Ce2TaPO8 (Cm)

Ce2TaPO8 was built from La2TaPO8 (Cm; itself made from LaTaO4 by substitution) by replacing La by Ce.

How was it computed?
The geometry is from PBE (420 eV cutoff) under symmetry constraints. Values from the machine-learned potential MACE-MPA-0 follow a separate relaxation.

Computing times, on virtual CPUs of a shared Intel Xeon (Granite Rapids) server
Method | k-points | One run
PBE | 6×6×5 | 68 s on 16 CPUs
PBEsol0 | 4×4×3 | 30 min on 2 CPUs
MACE-MPA-0 | n/a | under 1 s on 1 CPU
One run is the wall time to compute the 12-atom cell from scratch, at fixed geometry with those k-points, plus any analysis of its bands, orbitals and charges, which differs between methods.

A machine-learned potential finds that this structure, once disturbed, distorts and gains at least 69 meV per atom. PBE often misses the gap of magnetic compounds like this one. The formation energy's elemental references include orthorhombic P. The spins were started parallel, and another order may lie lower.

Where are the atoms?
data_Ce2TaPO8
_symmetry_space_group_name_H-M 'Cm'
_symmetry_Int_Tables_number 8
_cell_length_a 14.365
_cell_length_b 3.922
_cell_length_c 5.318
_cell_angle_alpha 90
_cell_angle_beta 93.89
_cell_angle_gamma 90
loop_
_atom_site_label
_atom_site_fract_x
_atom_site_fract_y
_atom_site_fract_z
O1 0.0755 0 0.2573
O2 0.9045 0 0.743
O3 0.5076 0 0.936
O4 0.4667 0 0.4815
O5 0.3118 0 0.564
O6 0.6998 0 0.1062
O7 0.3437 0 0.0101
O8 0.6574 0 0.5913
P1 0.4095 0 0.7626
Ce1 0.182 0 0.8284
Ce2 0.8594 0 0.3029
Ta1 0.582 0 0.2835

Ta has 6 O at 1.90 to 2.07 Å; P has 6 O at 1.63 to 1.96 Å.

What does the calculation predict?
Formation energy (eV/atom): PBE gives −2.757, MACE-MPA-0 gives −2.950
Spin moment per atom (μB): PBE gives 0.17
Volume per atom (Å³): PBE gives 12.46, MACE-MPA-0 gives 12.24

It has no band gap in PBE.

What is known of its stability?
At 0 K, MACE-MPA-0 finds it unstable, with imaginary vibration at the zone centre (down to 472i cm⁻¹).